Relaxed structures: CdCl2

Sheets with different numbers of (0001) layers were taken from layered CdCl2, stacked as in the bulk. Each sheet stands free in vacuum, and its atoms and in-plane lattice relaxed.

A sheet of CdCl2 (R-3m), 5 layers, relaxed in LDA (SIESTA):
15
Lattice="3.7606 0 0 -1.8803 3.2568 0 0 0 39.1026" pbc="T T F"
Cl 0 2.171 6.947
Cd 0 0 8.389
Cl 1.88 1.086 9.828
Cl 0 0 12.532
Cd 1.88 1.086 13.971
Cl 0 2.171 15.41
Cl 1.88 1.086 18.113
Cd 0 2.171 19.551
Cl 0 0 20.99
Cl 0 2.171 23.693
Cd 0 0 25.132
Cl 1.88 1.086 26.571
Cl 0 0 29.274
Cd 1.88 1.086 30.713
Cl 0 2.171 32.155
